Orthorhombic Ca2ThTe4 from first principles

The starting structure is a calculated one from the Alexandria database (agm005877310).

How was it computed?
Our DFT code relaxed the cell in r2SCAN, with our DFT code's soft PAW datasets, plane waves to 500 eV, Gaussian smearing of 0.02 eV. That geometry also served for the hybrid HSE06 (VASP). A copy was also relaxed with PBEsol (our DFT code).

Computing times, on virtual CPUs of a shared AMD EPYC server
Method | k-points | One run
r2SCAN (our DFT code) | 4×4×6 | 67 s on 1 CPU
PBEsol (our DFT code) | 4×4×6 | 44 s on 1 CPU
r2SCAN+D3(BJ)-ATM (our DFT code) | 4×4×6 | 35 s on 1 CPU
HLE17 (VASP) | 4×4×6 | not given
M05 (VASP) | 2×2×3 | not given
HSE06 (VASP) | 2×2×3 | not given
One run is the wall time to compute the 7-atom cell from scratch, at fixed geometry with those k-points, plus any analysis of its bands, orbitals and charges, which differs between methods.

Spin-orbit coupling is left out of the properties listed below, though the crystal holds Te and Th.

What does the calculation predict?
Property | Method and value
Band gap (eV) | r2SCAN gives 1.78, HSE06 gives 2.03, PBEsol gives 1.25
Formation energy (eV/atom) | r2SCAN gives −1.698, PBEsol gives −1.397
Volume per atom (Å³) | r2SCAN gives 37.29, PBEsol gives 35.43
Mean static permittivity | r2SCAN gives 12.3, PBEsol gives 13.9
Bulk modulus (GPa) | PBEsol gives 27
Harmonic-mean hole mass (m_e) | r2SCAN gives 1.03, PBEsol gives 0.98

In r2SCAN the gap is indirect; the valence edge is mainly Te p; the conduction edge is mainly Th d and Ca d. HLE17 in the program VASP disagrees on the harmonic-mean hole mass, giving 1.68 m_e. M05 typically makes a semiconductor's gap 0.8 eV too wide. The hybrid M05 in the program VASP disagrees on the band gap, giving 2.90 eV.

What is known of its stability?
At 0 K, r2SCAN finds no imaginary vibration at the zone centre.

Where are the atoms?
The crystal is orthorhombic (Cmmm). Its primitive cell in extended XYZ format, in Å:
7
Lattice="4.5004 -6.3985 0 4.5004 6.3985 0 0 0 4.532" pbc="T T T"
Ca 2.25 3.199 0
Ca 2.25 -3.199 0
Te 2.311 0 0
Te 6.689 0 0
Te 4.5 -3.152 2.266
Te 4.5 3.152 2.266
Th 4.5 0 2.266